Monoclinic Ta3Nb3S4O4 from first principles

Ta3Nb3S4O4 was built from Nb3S2O2 (Pm; itself made from Nb3S4 by substitution) by replacing 50% of the Nb by Ta in an ordered pattern.

The geometry is from PBE (VASP, 520 eV cutoff) under symmetry constraints. Single-point runs followed with rSCAN (VASP).

Computing times, on virtual CPUs of a shared server
Method | k-points | One run
PBE (VASP) | 4×10×4 | 3.6 min on 8 CPUs
rSCAN (VASP) | 4×10×4 | 3.6 min on 12 CPUs
One run is the wall time to compute the 14-atom cell from scratch, at fixed geometry with those k-points, plus any analysis of its bands, orbitals and charges, which differs between methods.

A machine-learned potential finds that this structure, once disturbed, distorts and gains at least 7 meV per atom. The density of states is a broadened average over interpolated bands, and can be 20% or more from the value at the Fermi level itself. The formation energy's elemental references include the S8 molecule.

Method | Formation energy (eV/atom) | Volume per atom (Å³) | Density of states within 0.4 eV of E_F (states/eV per atom)
PBE | −1.413 | 16.88 | 0.40
rSCAN | n/a | n/a | 0.36

It has no band gap in PBE, and the states at the Fermi level are mainly Nb d and Ta d. The machine-learned potential SevenNet-l3i5 has no result, as it relaxes the crystal to another structure.

The crystal is monoclinic (Pm). Its primitive cell in fractional coordinates:
a, b, c = 9.955, 3.158, 9.106 Å; α, β, γ = 90°, 124.38°, 90°
O 0.6696 0.5 0.0523
O 0.6109 0 0.722
O 0.0076 0.5 0.615
O 0.3467 0.5 0.6814
S 0.038 0 0.2862
S 0.3403 0.5 0.2792
S 0.2913 0 0.9389
S 0.6952 0 0.3962
Nb 0.3585 0 0.4908
Nb 0.4996 0.5 0.1417
Nb 0.1408 0 0.6091
Ta 0.8833 0.5 0.3406
Ta 0.5104 0 0.8918
Ta 0.6077 0.5 0.5546